Relaxed structures: CrN

In CrN, one Cr atom in 16 was replaced by As, Pt or Au. All runs used one cell of 32 atoms, in which the atoms and the lattice relaxed.

As substituting for Cr in CrN (Fm-3m), 1 in 16, spin-polarized, not the ground state, relaxed in r2SCAN:
{"group": "Im-3m", "cell": {"a": 8.387}, "sites": [["As", "2a", 0, 0, 0], ["Cr", "6b", 0, 0, 0.5], ["Cr", "24h", 0, 0.2515, 0.2515], ["N", "8c", 0.25, 0.25, 0.25], ["N", "12d", 0, 0.25, 0.5], ["N", "12e", 0, 0, 0.2478]]}

As substituting for Cr in CrN (Fm-3m), 1 in 16, spin-polarized, not the ground state, relaxed in PBEsol:
{"group": "Im-3m", "cell": {"a": 8.161}, "sites": [["As", "2a", 0, 0, 0], ["Cr", "6b", 0, 0, 0.5], ["Cr", "24h", 0, 0.2578, 0.2578], ["N", "8c", 0.25, 0.25, 0.25], ["N", "12d", 0, 0.25, 0.5], ["N", "12e", 0, 0, 0.2441]]}

As substituting for Cr in CrN (Fm-3m), 1 in 16, spin-polarized, not the ground state, relaxed in r2SCAN+rVV10:
{"group": "Im-3m", "cell": {"a": 8.369}, "sites": [["As", "2a", 0, 0, 0], ["Cr", "6b", 0, 0, 0.5], ["Cr", "24h", 0, 0.2515, 0.2515], ["N", "8c", 0.25, 0.25, 0.25], ["N", "12d", 0, 0.25, 0.5], ["N", "12e", 0, 0, 0.2479]]}

As substituting for Cr in CrN (Fm-3m), 1 in 16, spin-polarized, not the ground state, relaxed in HSE06:
{"group": "Im-3m", "cell": {"a": 8.359}, "sites": [["As", "2a", 0, 0, 0], ["Cr", "6b", 0, 0, 0.5], ["Cr", "24h", 0, 0.2512, 0.2512], ["N", "8c", 0.25, 0.25, 0.25], ["N", "12d", 0, 0.25, 0.5], ["N", "12e", 0, 0, 0.2474]]}

Pt substituting for Cr in CrN (Fm-3m), 1 in 16, spin-polarized, not the ground state, relaxed in r2SCAN:
{"group": "Im-3m", "cell": {"a": 8.409}, "sites": [["Cr", "6b", 0, 0, 0.5], ["Cr", "24h", 0, 0.2507, 0.2507], ["N", "8c", 0.25, 0.25, 0.25], ["N", "12d", 0, 0.25, 0.5], ["N", "12e", 0, 0, 0.2538], ["Pt", "2a", 0, 0, 0]]}

Pt substituting for Cr in CrN (Fm-3m), 1 in 16, spin-polarized, not the ground state, relaxed in PBEsol:
{"group": "Im-3m", "cell": {"a": 8.177}, "sites": [["Cr", "6b", 0, 0, 0.5], ["Cr", "24h", 0, 0.2573, 0.2573], ["N", "8c", 0.25, 0.25, 0.25], ["N", "12d", 0, 0.25, 0.5], ["N", "12e", 0, 0, 0.2554], ["Pt", "2a", 0, 0, 0]]}

Pt substituting for Cr in CrN (Fm-3m), 1 in 16, spin-polarized, not the ground state, relaxed in r2SCAN+rVV10:
{"group": "Im-3m", "cell": {"a": 8.389}, "sites": [["Cr", "6b", 0, 0, 0.5], ["Cr", "24h", 0, 0.2507, 0.2507], ["N", "8c", 0.25, 0.25, 0.25], ["N", "12d", 0, 0.25, 0.5], ["N", "12e", 0, 0, 0.2538], ["Pt", "2a", 0, 0, 0]]}

Pt substituting for Cr in CrN (Fm-3m), 1 in 16, spin-polarized, not the ground state, relaxed in HSE06:
{"group": "Im-3m", "cell": {"a": 8.384}, "sites": [["Cr", "6b", 0, 0, 0.5], ["Cr", "24h", 0, 0.2505, 0.2505], ["N", "8c", 0.25, 0.25, 0.25], ["N", "12d", 0, 0.25, 0.5], ["N", "12e", 0, 0, 0.2537], ["Pt", "2a", 0, 0, 0]]}

Au substituting for Cr in CrN (Fm-3m), 1 in 16, spin-polarized, not the ground state, relaxed in r2SCAN:
{"group": "Im-3m", "cell": {"a": 8.437}, "sites": [["Au", "2a", 0, 0, 0], ["Cr", "6b", 0, 0, 0.5], ["Cr", "24h", 0, 0.2501, 0.2501], ["N", "8c", 0.25, 0.25, 0.25], ["N", "12d", 0, 0.25, 0.5], ["N", "12e", 0, 0, 0.265]]}

Au substituting for Cr in CrN (Fm-3m), 1 in 16, spin-polarized, not the ground state, relaxed in PBEsol:
{"group": "Im-3m", "cell": {"a": 8.246}, "sites": [["Au", "2a", 0, 0, 0], ["Cr", "6b", 0, 0, 0.5], ["Cr", "24h", 0, 0.2513, 0.2513], ["N", "8c", 0.25, 0.25, 0.25], ["N", "12d", 0, 0.25, 0.5], ["N", "12e", 0, 0, 0.268]]}

Au substituting for Cr in CrN (Fm-3m), 1 in 16, spin-polarized, not the ground state, relaxed in r2SCAN+rVV10:
{"group": "Im-3m", "cell": {"a": 8.416}, "sites": [["Au", "2a", 0, 0, 0], ["Cr", "6b", 0, 0, 0.5], ["Cr", "24h", 0, 0.2501, 0.2501], ["N", "8c", 0.25, 0.25, 0.25], ["N", "12d", 0, 0.25, 0.5], ["N", "12e", 0, 0, 0.2649]]}
